Crystal record: Zr2TiWSi8 (C222)

Zr2TiWSi8 was derived from Hf2TiWSi8 (C222; itself made from TiSi2 by substitution) by replacing Hf by Zr.

PBE: plane-wave DFT (VASP), gave the structure
PET-MAD-S 1.6: machine-learned potential, relaxed for itself

Computing times, on virtual CPUs of a shared server
Method | k-points | One run
PBE (VASP) | 5×5×6 | 3.5 min on 1 CPU
SCAN (VASP) | 5×5×6 | 6.1 min on 2 CPUs
PET-MAD-S 1.6 | n/a | under 1 s on 1 CPU
One run is the wall time to compute the 12-atom cell from scratch, at fixed geometry with those k-points, plus any analysis of its bands, orbitals and charges, which differs between methods.

The density of states is a broadened average over interpolated bands, and can be 20% or more from the value at the Fermi level itself. The k-mesh alone can make changes of about 3% in the density of states, so its trend here is hardly resolved.

The crystal is orthorhombic (C222). Its primitive cell in fractional coordinates:
a, b, c = 6.091, 6.091, 4.92 Å; α, β, γ = 90°, 90°, 91.91°
Si 0.6536 0.1574 0.253
Si 0.3464 0.8426 0.253
Si 0.1533 0.1533 0
Si 0.8467 0.8467 0
Si 0.1574 0.6536 0.747
Si 0.8426 0.3464 0.747
Si 0.6573 0.6573 0.5
Si 0.3427 0.3427 0.5
Ti 0 0 0.5
Zr 0 0.5 0.2477
Zr 0.5 0 0.7523
W 0.5 0.5 0

Method | Formation energy (eV/atom) | Volume per atom (Å³) | Bulk modulus (GPa) | Density of states within 0.4 eV of E_F (states/eV per atom)
PBE | −0.464 | 15.20 | n/a | 0.31
PET-MAD-S 1.6 | −0.412 | 14.99 | 140 | n/a

It has no band gap in PBE.

At 0 K, PET-MAD-S 1.6 finds no imaginary vibration in a supercell of 24 atoms.